Relaxed structures: Li4Mg2AuGa

Films of Li4Mg2AuGa with (11-20) faces were cut to different thicknesses. Each has the bulk's composition, and bare surfaces. Indices refer to the conventional cell of the ordered crystal (R3m). On the cubic axes of the simpler crystal in which Ga and Au aren't told apart, (11-20) is of the type {110}. The in-plane lattice was held at the bulk's, and all atoms relaxed.

The (11-20) surface of Li4Mg2AuGa (R3m), 4.6 Å film, relaxed in PBE (GPAW):
16
Lattice="7.9897 0.0005 0 -2.6453 7.5097 0 0 0 15.2928" pbc="T T F"
Li 4.227 2.87 6.191
Mg 1.16 4.736 6.178
Li -1.262 6.357 6.199
Mg 6.577 1.059 6.364
Li 1.416 1.853 6.622
Li 3.799 5.731 6.657
Ga 3.965 0.024 6.947
Au -1.178 3.655 7.075
Au -2.501 7.41 8.218
Ga 2.643 3.779 8.346
Li 5.122 1.976 8.636
Li 0.093 5.608 8.671
Mg 5.254 4.814 8.929
Mg 2.483 0.982 9.115
Li 0.061 2.602 9.094
Li 2.904 6.625 9.102

The (11-20) surface of Li4Mg2AuGa (R3m), 6.9 Å film, relaxed in PBE (GPAW):
24
Lattice="7.9897 0.0005 0 -2.6453 7.5097 0 0 0 17.5857" pbc="T T F"
Li 1.43 1.839 6.342
Li 4.136 2.789 6.411
Mg 1.222 4.74 6.356
Li 3.94 5.643 6.468
Li -1.29 6.489 6.543
Ga 3.963 0.031 6.57
Mg 6.632 0.999 6.556
Au -1.265 3.71 6.774
Mg 2.567 0.947 8.793
Li 5.258 1.94 8.793
Li 0.094 2.73 8.793
Ga 2.626 3.823 8.793
Mg 5.281 4.782 8.793
Li 0.057 5.587 8.793
Li 2.719 6.583 8.793
Au 5.325 7.499 8.793
Au -1.265 3.71 10.812
Ga 3.963 0.031 11.016
Mg 6.632 0.999 11.03
Li -1.29 6.489 11.043
Li 3.94 5.643 11.118
Li 1.43 1.839 11.244
Li 4.136 2.789 11.175
Mg 1.222 4.74 11.23

The (11-20) surface of Li4Mg2AuGa (R3m), 9.2 Å film, relaxed in PBE (GPAW):
32
Lattice="7.9897 0.0005 0 -2.6453 7.5097 0 0 0 19.8785" pbc="T T F"
Mg 1.226 4.776 6.087
Mg 6.626 1.011 6.254
Li 4.113 2.792 6.351
Li -1.271 6.521 6.417
Li 1.283 1.957 6.661
Ga 1.467 7.454 6.667
Au -1.21 3.7 6.786
Li 3.882 5.721 6.751
Ga 2.599 3.803 8.495
Li 0.117 5.548 8.536
Au 7.921 0.018 8.566
Li 5.356 1.827 8.566
Mg 2.616 0.893 8.887
Mg 5.371 4.71 8.921
Li -0.014 2.779 9
Li 2.674 6.572 9.053
Li 3.997 2.817 10.825
Li -1.337 6.534 10.879
Mg 6.694 0.955 10.957
Mg 1.293 4.648 10.992
Li 1.44 1.793 11.342
Au 6.598 3.773 11.312
Li 4.033 5.582 11.312
Ga 3.921 0.048 11.383
Li 5.204 1.966 13.128
Au -2.532 7.454 13.093
Ga 2.79 3.699 13.211
Li -0.04 5.712 13.217
Li 0.052 2.767 13.462
Li 2.79 6.547 13.528
Mg 5.303 4.766 13.625
Mg 2.549 1.021 13.791

The (11-20) surface of Li4Mg2AuGa (R3m), 11.5 Å film, relaxed in PBE (GPAW):
40
Lattice="7.9897 0.0005 0 -2.6453 7.5097 0 0 0 22.1713" pbc="T T F"
Mg 1.216 4.789 6.322
Ga 4.008 0.025 6.536
Mg 6.616 1.019 6.493
Li 1.385 1.908 6.507
Li 4.139 2.768 6.461
Li -1.262 6.521 6.466
Li 3.963 5.649 6.573
Au -1.265 3.742 6.772
Ga 2.64 3.769 8.624
Au 5.332 7.496 8.689
Mg 2.619 0.912 8.787
Li 0.034 5.593 8.77
Li 2.688 6.569 8.848
Li 5.31 1.883 8.867
Li 0.025 2.767 8.868
Mg 5.329 4.74 8.866
Ga 3.997 0.01 11.086
Mg 6.767 0.913 11.086
Li 1.379 1.834 11.086
Li 3.977 2.849 11.086
Au 6.657 3.71 11.086
Mg 1.3 4.652 11.086
Li 3.945 5.651 11.086
Li -1.366 6.532 11.086
Li 5.31 1.883 13.305
Li 0.025 2.767 13.304
Mg 5.329 4.74 13.306
Li 2.688 6.569 13.323
Mg 2.619 0.912 13.384
Li 0.034 5.593 13.402
Ga 2.64 3.769 13.547
Au 5.332 7.496 13.483
Au -1.265 3.742 15.399
Ga 4.008 0.025 15.635
Li 3.963 5.649 15.599
Mg 6.616 1.019 15.678
Li 1.385 1.908 15.664
Li 4.139 2.768 15.71
Li -1.262 6.521 15.706
Mg 1.216 4.789 15.849
